Relaxed structures: BPO4

Biaxial strain was applied to BPO4 in the (0001) plane. Positive strain is tensile. The atoms and the rest of the lattice relaxed, so that the only stress is the imposed one.

BPO4 (P3121), +1% biaxial strain in the (0001) plane, relaxed in PBEsol (VASP):
{"group": "P3_121", "cell": {"a": 4.538, "c": 9.934}, "sites": [["B", "3a", 0, 0.4688, "2/3"], ["O", "6c", 0.1286, 0.7227, 0.7751], ["O", "6c", 0.1418, 0.7338, 0.2801], ["P", "3b", 0, 0.4676, "1/6"]]}

BPO4 (P3121), +2% biaxial strain in the (0001) plane, relaxed in PBEsol (VASP):
{"group": "P3_121", "cell": {"a": 4.583, "c": 9.896}, "sites": [["B", "3a", 0, 0.4711, "2/3"], ["O", "6c", 0.1343, 0.727, 0.7739], ["O", "6c", 0.1471, 0.7379, 0.2787], ["P", "3b", 0, 0.4698, "1/6"]]}

BPO4 (P3121), +3% biaxial strain in the (0001) plane, relaxed in PBEsol (VASP):
{"group": "P3_121", "cell": {"a": 4.628, "c": 9.857}, "sites": [["B", "3a", 0, 0.4736, "2/3"], ["O", "6c", 0.1401, 0.7317, 0.7724], ["O", "6c", 0.1526, 0.7423, 0.2772], ["P", "3b", 0, 0.4721, "1/6"]]}

BPO4 (P3121), +3% biaxial strain in the (0001) plane, other dimensions held, relaxed in PBEsol (VASP):
{"group": "P3_121", "cell": {"a": 4.628, "c": 9.972}, "sites": [["B", "3a", 0, 0.4751, "2/3"], ["O", "6c", 0.143, 0.7342, 0.7711], ["O", "6c", 0.1554, 0.7447, 0.2757], ["P", "3b", 0, 0.4737, "1/6"]]}
